Tetragonal Y2Ta2GeSi from first principles

This crystal was modelled from Y2Ti2GeSi (P4mm) by replacing Ti by Ta.

Method
Our DFT code relaxed the cell in r2SCAN, with our DFT code's soft PAW datasets, plane waves to 500 eV, Gaussian smearing of 0.1 eV. A copy was also relaxed with PBEsol (our DFT code).

Computing times, on virtual CPUs of a shared AMD EPYC server
Method | k-points | One run
r2SCAN (our DFT code) | 9×9×5 | 55 s on 1 CPU
PBEsol (our DFT code) | 9×9×5 | 36 s on 1 CPU
SCAN (GPAW) | 9×9×5 | not given
HSE06 (our DFT code) | 7×7×4 | 80 s on 2 CPUs
One run is the wall time to compute the 6-atom cell from scratch, at fixed geometry with those k-points, plus any analysis of its bands, orbitals and charges, which differs between methods.

The plasma energy is the unscreened one, from the bands' slopes on the Fermi surface, which was sampled on a fine grid of its own, and not on the k-mesh. It is not the plasmon's energy, which is shifted by transitions between bands. Among metals that have been measured, Drude fits to optical data mostly come within 10% of such values for simple and noble metals. They are up to about 40% lower for transition metals and their compounds, and lower still for strongly correlated ones. The mean over directions is a root mean square. Spin-orbit coupling can matter with Ta: in tests on metals with 5d elements, it lowered the plasma energy by 5% typically and 17% at most. The resistivity is only the part that phonons cause in a perfect, ordered crystal, by the Boltzmann equation with harmonic phonons and no thermal expansion. In tests, half of 74 compounds measured 1.1 to 2 times r2SCAN's value, or 1.2 to 2.1 times PBEsol's, in part from their defects. A quarter measured more, carbides often several times as much, and a few about a third less than was computed. Spin-orbit coupling is left out, and can matter with Ta: in tests with Ta, W, Re, Ir and Pt, leaving it out put the resistivity 4 to 36% low. With a mean free path under about 3 nm a real metal's resistivity begins to saturate. That is left out, and may be why PBEsol puts titanium's and vanadium's about 25% high. Vanadium's is 60% high in r2SCAN, which makes its coupling too strong. The mean over directions is the inverse of the mean conductivity, and is near a polycrystal's value.

Properties
Property | Method and value
Formation energy (eV/atom) | r2SCAN gives −0.672, PBEsol gives −0.650
Volume per atom (Å³) | r2SCAN gives 20.88, PBEsol gives 20.32
Resistivity from phonons at 300 K (mean over directions), in μΩ cm | r2SCAN gives 84.8, PBEsol gives 65.7
Drude plasma energy (mean over directions), in eV | r2SCAN gives 2.89, PBEsol gives 3.13

It has no band gap in r2SCAN, and the states at the Fermi level are mainly Y d and Ta d. It has none in HSE06 either.

Stability
At 0 K, r2SCAN finds no imaginary vibration in a supercell of 108 atoms, though PBEsol finds almost no stiffness against one strain.

Structure
The crystal is tetragonal (P4mm). Its primitive cell in POSCAR format:
Y2Ta2GeSi
1.0
4.0192 0 0
0 4.0192 0
0 0 7.754
Si Ta Ge Y
1 2 1 2
Direct
0.5 0.5 0.8984
0.5 0 0.6623
0 0.5 0.6623
0 0 0.4144
0 0 0.007
0.5 0.5 0.3074